GaAl3B2N6 (P3m1)

The starting structure is that of AlN (P6_3mc), with 1/3 of the Al replaced by B and 1/6 of the Al replaced by Ga in one ordered arrangement.

How was it computed?
VASP relaxed the cell in PBE, with PBE PAW potentials (B, N, Al, Ga_d), a 520 eV cutoff, Gaussian smearing of 0.02 eV. That geometry also served for G0W0@PBE (VASP).

Computing times, on virtual CPUs of a shared server
Method | k-points | One run
PBE (VASP) | 9×9×2 | not given
r2SCAN (GPAW) | 9×9×2 | 6.2 min on 2 CPUs
HSE06@PBE (GPAW) | 5×5×1 | 67 s on 2 CPUs
G0W0@PBE (VASP) | 4×4×1 | not given
One run is the wall time to compute the 12-atom cell from scratch, at fixed geometry with those k-points, plus any analysis of its bands, orbitals and charges, which differs between methods.

A machine-learned potential finds that this structure, once disturbed, distorts and gains at least 129 meV per atom. The G0W0@PBE gap is rough, as its k-mesh is coarse.

What does the calculation predict?
Band gap (eV): PBE gives 3.47, G0W0@PBE gives 4.92
Formation energy (eV/atom): PBE gives −0.867
Volume per atom (Å³): PBE gives 9.33

In PBE the gap is direct; the valence edge is mainly N p. LDA in the program GPAW disagrees on the formation energy, giving −1.145 eV/atom.

What is known of its stability?
At 0 K, the machine-learned potential PET-MAD-S 1.6 finds it unstable, with imaginary vibration in a supercell of 48 atoms (down to 174i cm⁻¹).

Where are the atoms?
data_GaAl3B2N6
_symmetry_space_group_name_H-M 'P3m1'
_symmetry_Int_Tables_number 156
_cell_length_a 2.984
_cell_length_b 2.984
_cell_length_c 14.513
_cell_angle_alpha 90
_cell_angle_beta 90
_cell_angle_gamma 120
loop_
_atom_site_label
_atom_site_fract_x
_atom_site_fract_y
_atom_site_fract_z
B1 0.3333 0.6667 0.3488
B2 0.3333 0.6667 0.6668
N1 0.6667 0.3333 0.3123
N2 0.3333 0.6667 0.1343
N3 0.6667 0.3333 0.6301
N4 0.3333 0.6667 0.4534
N5 0.6667 0.3333 0.946
N6 0.3333 0.6667 0.7713
Al1 0.6667 0.3333 0.181
Al2 0.6667 0.3333 0.4989
Al3 0.6667 0.3333 0.8168
Ga1 0.3333 0.6667 0.0002